Relaxed structures: CuInO2

One point defect at a time was put into CuInO2: Cu vacancy; Cu interstitial. The perfect cell has 32 atoms. Its lattice was held, and the atoms relaxed.

A neutral Cu interstitial in CuInO2 (P63/mmc), 32-atom cell, relaxed in PBEsol (VASP):
{"group": "P3m1", "cell": {"a": 6.621, "c": 11.537}, "sites": [["Cu", "1a", 0, 0, 0.2475], ["Cu", "1a", 0, 0, 0.6916], ["Cu", "1c", "2/3", "1/3", 0.7475], ["Cu", "3d", 0.1949, 0.3898, 0.7533], ["Cu", "3d", 0.508, 0.016, 0.2485], ["In", "1b", "1/3", "2/3", 0.0138], ["In", "1b", "1/3", "2/3", 0.4919], ["In", "3d", 0.3334, 0.1667, 0.9965], ["In", "3d", 0.3361, 0.1681, 0.4962], ["O", "1a", 0, 0, 0.0886], ["O", "1a", 0, 0, 0.4069], ["O", "1c", "2/3", "1/3", 0.59], ["O", "1c", "2/3", "1/3", 0.9046], ["O", "3d", 0.1694, 0.3388, 0.5941], ["O", "3d", 0.173, 0.3459, 0.9102], ["O", "3d", 0.5008, 0.0015, 0.4057], ["O", "3d", 0.5045, 0.0089, 0.0917]]}
